Relaxed structures: K2CdSn

One point defect at a time was put into K2CdSn: Cd vacancy; Sn-on-Cd antisite. The perfect cell has 32 atoms. Its lattice was held, and the atoms relaxed.

K2CdSn (Cmcm), relaxed in PBE0-1/3:
{"group": "Cmcm", "cell": {"a": 10.994, "b": 8.623, "c": 6.48}, "sites": [["Cd", "4a", 0, 0, 0], ["K", "8g", 0.172, 0.3587, 0.25], ["Sn", "4c", 0, 0.2611, 0.75]]}

A neutral Cd vacancy in K2CdSn (Cmcm), 32-atom cell, relaxed in HSE06 (doubtful: the cell, or its vacuum, may be too small for this result):
{"group": "P2/m", "cell": {"a": 10.813, "b": 11.008, "c": 10.813, "beta": 106.06}, "sites": [["Cd", "1e", 0.5, 0.5, 0], ["Cd", "1f", 0, 0.5, 0.5], ["Cd", "1g", 0.5, 0, 0.5], ["Cd", "2m", 0.233, 0, 0.2782], ["Cd", "2n", 0.252, 0.5, 0.7496], ["K", "4o", 0.052, 0.3243, 0.2066], ["K", "4o", 0.2156, 0.1837, 0.5613], ["K", "4o", 0.302, 0.1716, 0.9399], ["K", "4o", 0.4385, 0.3294, 0.3008], ["Sn", "2m", 0.0118, 0, 0.6807], ["Sn", "2m", 0.4782, 0, 0.2359], ["Sn", "2n", 0.2413, 0.5, 0.0046], ["Sn", "2n", 0.2583, 0.5, 0.4945]]}

A neutral Sn-on-Cd antisite in K2CdSn (Cmcm), 32-atom cell, spin-polarized, relaxed in r2SCAN (doubtful: the k-mesh, or the interpolation on it, may be too coarse):
{"group": "P2/m", "cell": {"a": 10.742, "b": 10.93, "c": 10.742, "beta": 106.3}, "sites": [["Cd", "1e", 0.5, 0.5, 0], ["Cd", "1f", 0, 0.5, 0.5], ["Cd", "1g", 0.5, 0, 0.5], ["Cd", "2m", 0.2462, 0, 0.2443], ["Cd", "2n", 0.2493, 0.5, 0.7479], ["K", "4o", 0.0536, 0.3271, 0.1943], ["K", "4o", 0.2049, 0.1722, 0.5533], ["K", "4o", 0.303, 0.1683, 0.948], ["K", "4o", 0.446, 0.3285, 0.3022], ["Sn", "1a", 0, 0, 0], ["Sn", "2m", 0.0091, 0, 0.7324], ["Sn", "2m", 0.4961, 0, 0.7573], ["Sn", "2n", 0.2431, 0.5, 0.0038], ["Sn", "2n", 0.2557, 0.5, 0.4913]]}

A neutral Sn-on-Cd antisite in K2CdSn (Cmcm), 32-atom cell, spin-polarized, relaxed in PBEsol (doubtful: the k-mesh, or the interpolation on it, may be too coarse):
{"group": "P2/m", "cell": {"a": 10.603, "b": 10.814, "c": 10.603, "beta": 106.32}, "sites": [["Cd", "1e", 0.5, 0.5, 0], ["Cd", "1f", 0, 0.5, 0.5], ["Cd", "1g", 0.5, 0, 0.5], ["Cd", "2m", 0.248, 0, 0.2452], ["Cd", "2n", 0.2494, 0.5, 0.748], ["K", "4o", 0.0529, 0.3267, 0.195], ["K", "4o", 0.2047, 0.1744, 0.553], ["K", "4o", 0.3029, 0.1704, 0.9485], ["K", "4o", 0.4464, 0.3276, 0.3017], ["Sn", "1a", 0, 0, 0], ["Sn", "2m", 0.0097, 0, 0.7318], ["Sn", "2m", 0.493, 0, 0.7589], ["Sn", "2n", 0.2414, 0.5, 0.0056], ["Sn", "2n", 0.2575, 0.5, 0.4897]]}

A neutral Sn-on-Cd antisite in K2CdSn (Cmcm), 32-atom cell, spin-polarized, relaxed in r2SCAN+D3(BJ) (doubtful: the k-mesh, or the interpolation on it, may be too coarse):
{"group": "P2/m", "cell": {"a": 10.636, "b": 10.795, "c": 10.636, "beta": 106.32}, "sites": [["Cd", "1e", 0.5, 0.5, 0], ["Cd", "1f", 0, 0.5, 0.5], ["Cd", "1g", 0.5, 0, 0.5], ["Cd", "2m", 0.2464, 0, 0.2446], ["Cd", "2n", 0.2493, 0.5, 0.748], ["K", "4o", 0.054, 0.3267, 0.1941], ["K", "4o", 0.2047, 0.1727, 0.5536], ["K", "4o", 0.3032, 0.1687, 0.9475], ["K", "4o", 0.4459, 0.3282, 0.3024], ["Sn", "1a", 0, 0, 0], ["Sn", "2m", 0.01, 0, 0.7305], ["Sn", "2m", 0.4946, 0, 0.7585], ["Sn", "2n", 0.2418, 0.5, 0.005], ["Sn", "2n", 0.2569, 0.5, 0.4901]]}
